Relaxed structures: InScAl2O6

Films of InScAl2O6 with (010) faces were cut to different thicknesses. Each has the bulk's composition, and bare surfaces. Indices refer to the conventional cell of the ordered crystal (P21/c). The in-plane lattice was held at the bulk's, and all atoms relaxed.

The (010) surface of InScAl2O6 (P21/c), 5.1 Å film, relaxed in PBE:
20
Lattice="5.1582 -0.0002 0 -0.4867 8.4969 0 0 0 17.1264" pbc="T T F"
O 3.342 1.907 6.519
O 4.185 8.18 6.734
O 3.596 5.353 6.765
Sc 2.233 8.488 7.133
Al 4.911 1.55 7.445
In 2.579 3.713 7.35
O 0.472 3.267 7.646
Al 4.526 6.58 7.568
O 1.144 6.766 7.899
O 1.285 0.927 8.259
O 3.864 0.927 8.867
O 3.723 6.766 9.227
O 3.051 3.267 9.48
Al 1.947 6.58 9.558
Al 2.332 1.55 9.681
In 0 3.714 9.776
Sc -0.347 8.489 9.993
O 1.017 5.353 10.361
O 1.606 8.18 10.392
O 0.763 1.907 10.608

The (010) surface of InScAl2O6 (P21/c), 7.7 Å film, relaxed in PBE:
30
Lattice="5.1582 -0.0002 0 -0.4867 8.4969 0 0 0 19.6946" pbc="T T F"
O 3.743 5.101 6.519
O 3.223 2.047 6.64
O 3.569 7.841 6.622
Sc 2.443 0.204 7.145
In 2.324 3.897 7.17
Al 4.357 6.491 7.385
Al 4.548 2.069 7.844
O 0.449 3.577 7.908
O 0.997 6.747 7.967
O 0.687 0.898 8.091
O 3.374 0.682 9.033
O 3.321 3.166 9.14
O 3.742 6.41 9.118
Al 2.003 6.634 9.481
Sc 0 0 9.847
In -0.243 4.248 9.847
Al 2.668 1.863 10.213
O 0.929 2.086 10.576
O 1.35 5.331 10.554
O 1.297 7.814 10.661
O 3.984 7.599 11.604
O 3.675 1.75 11.728
O 4.223 4.919 11.786
Al 0.123 6.427 11.85
Al 0.315 2.006 12.31
In 2.348 4.6 12.525
Sc 2.229 8.293 12.55
O 1.102 0.656 13.073
O 1.449 6.45 13.055
O 0.929 3.395 13.176

The (010) surface of InScAl2O6 (P21/c), 10.3 Å film, relaxed in PBE:
40
Lattice="5.1582 -0.0002 0 -0.4867 8.4969 0 0 0 22.2629" pbc="T T F"
O 3.636 5.164 6.526
O 3.924 7.893 6.649
O 3.498 2.041 6.669
Sc 2.75 0.213 7.113
In 2.415 3.781 7.261
Al 4.493 6.417 7.363
Al 4.737 2.082 8.046
O 0.473 3.679 7.982
O 1.065 6.777 8.001
O 1.169 1.126 8.337
O 3.72 0.701 8.923
O 3.837 6.364 9.141
O 3.34 3.121 9.17
Al 2.066 6.497 9.478
Sc -0.306 8.328 9.811
Al 2.419 1.636 9.933
In 4.778 4.441 9.913
O 1.548 5.064 10.398
O 1.603 7.883 10.507
O 0.706 1.759 10.705
O 3.285 1.759 11.558
O 4.182 7.883 11.756
O 4.127 5.064 11.865
Al 4.998 1.636 12.33
In 2.199 4.442 12.35
Sc 2.274 8.328 12.452
Al 4.645 6.497 12.785
O 0.761 3.121 13.093
O 1.258 6.364 13.122
O 1.141 0.701 13.34
O 3.748 1.126 13.926
Al 2.158 2.082 14.217
O 3.052 3.679 14.281
O 3.645 6.777 14.261
Al 1.914 6.417 14.9
In -0.164 3.781 15.002
Sc 0.171 0.213 15.15
O 0.919 2.041 15.594
O 1.345 7.893 15.614
O 1.057 5.165 15.737
